Crystal record: Ti6In2O (Fm-3m)

Ti6In2O was modelled from Ti6Ga2O (Fm-3m) by replacing Ga by In.

Method
Structure relaxed by r2SCAN in the program VASP. Relaxed separately: the hybrid HSE06 (VASP).

Computing times, on virtual CPUs of a shared Intel Xeon server
Method | k-points | One run
r2SCAN (VASP) | 5×5×5 | not given
MS2 (VASP) | 5×5×5 | not given
MS1 (VASP) | 5×5×5 | not given
TPSSh (VASP) | 3×3×3 | not given
HSE06 (VASP) | 3×3×3 | not given
PBEsol+DMFT (w2dynamics) | 10×10×10 | 7.1 min on 8 CPUs
One run is the wall time to compute the 9-atom cell from scratch, at fixed geometry with those k-points, plus any analysis of its bands, orbitals and charges, which differs between methods. Semilocal runs correct the energies, forces and stresses of HSE06 (VASP) for a coarse k-mesh, and a single run's time leaves them out. DMFT's k-points and times are for primitive cells, which can have fewer atoms, and one run covers its bands and all the iterations of its loop.

The thermal expansion is from quasi-harmonic theory to first order, for the perfect crystal. Against 74 measured crystals, r2SCAN's mean coefficient was typically 10% off, and one time in ten 30% or more. PBEsol's was no worse, at 9% and 21%. The phonons were computed in supercells, with k-meshes of their own. The learned potential's expansion is only a rough guide: typically 10% off PBEsol's, and at times a third or more. The HSE06 k-mesh is coarse, which can put its gap about 0.1 eV off.

Structure
The crystal is cubic (Fm-3m). Its primitive cell in JSON:
{"lattice_angstrom": [[0.0, 4.17, 4.17], [4.17, 0.0, 4.17], [4.17, 4.17, 0.0]], "species": ["O", "Ti", "Ti", "Ti", "Ti", "Ti", "Ti", "In", "In"], "fractional": [[0.0, 0.0, 0.0], [0.7399, 0.2601, 0.2601], [0.2601, 0.7399, 0.7399], [0.2601, 0.7399, 0.2601], [0.7399, 0.2601, 0.7399], [0.2601, 0.2601, 0.7399], [0.7399, 0.7399, 0.2601], [0.25, 0.25, 0.25], [0.75, 0.75, 0.75]]}

Properties
Method | Band gap (eV) | Formation energy (eV/atom) | Volume per atom (Å³) | Mean linear thermal expansion coefficient at 300 K (10⁻⁶/K)
r2SCAN | 0.17 | −0.827 | 16.11 | 8.34
HSE06 | 0.39 | −0.773 | 15.90 | n/a

The r2SCAN gap is so narrow that the bands may be crossed or inverted. The machine-learned potential PET-OMAD-S disagrees on the mean linear thermal expansion coefficient at 300 K, giving 11.67 × 10⁻⁶/K. Dynamical mean-field theory (PBEsol+DMFT in w2dynamics; U = 4.6 eV and J = 0.57 eV on Ti d; a static U of 8 eV on O p) describes the paramagnet at 600 K. Such results depend on U and J, and some true Mott insulators stay metals. The paramagnet is a semimetal, or has a gap too narrow to survive at this temperature. It has no large unscreened d moment.

Stability
At 0 K, r2SCAN finds no imaginary vibration at the zone centre.